Relaxed structures: Ni6CuAl

Shear strain was applied to Ni6CuAl between [001] and [110]. The strain is the decrease of the right angle between them, in hundredths of a radian. Only the atoms relaxed in the strained cells.

Ni6CuAl (P4/mmm), +1.8% shear strain between [001] and [110], spin-polarized, relaxed in PBEsol (VASP):
{"group": "C2/m", "cell": {"a": 4.953, "b": 4.952, "c": 7.013, "beta": 91.03}, "sites": [["Al", "2a", 0, 0, 0], ["Cu", "2c", 0, 0, 0.5], ["Ni", "2b", 0, 0.5, 0], ["Ni", "2d", 0, 0.5, 0.5], ["Ni", "8j", 0.2499, 0.2501, 0.7481]]}

Ni6CuAl (P4/mmm), +3.6% shear strain between [001] and [110], spin-polarized, relaxed in PBEsol (VASP):
{"group": "C2/m", "cell": {"a": 4.953, "b": 4.952, "c": 7.014, "beta": 92.06}, "sites": [["Al", "2a", 0, 0, 0], ["Cu", "2c", 0, 0, 0.5], ["Ni", "2b", 0, 0.5, 0], ["Ni", "2d", 0, 0.5, 0.5], ["Ni", "8j", 0.2498, 0.2501, 0.7481]]}

Ni6CuAl (P4/mmm), +5.4% shear strain between [001] and [110], spin-polarized, relaxed in PBEsol (VASP):
{"group": "C2/m", "cell": {"a": 4.954, "b": 4.952, "c": 7.015, "beta": 93.09}, "sites": [["Al", "2a", 0, 0, 0], ["Cu", "2c", 0, 0, 0.5], ["Ni", "2b", 0, 0.5, 0], ["Ni", "2d", 0, 0.5, 0.5], ["Ni", "8j", 0.2498, 0.2502, 0.7481]]}
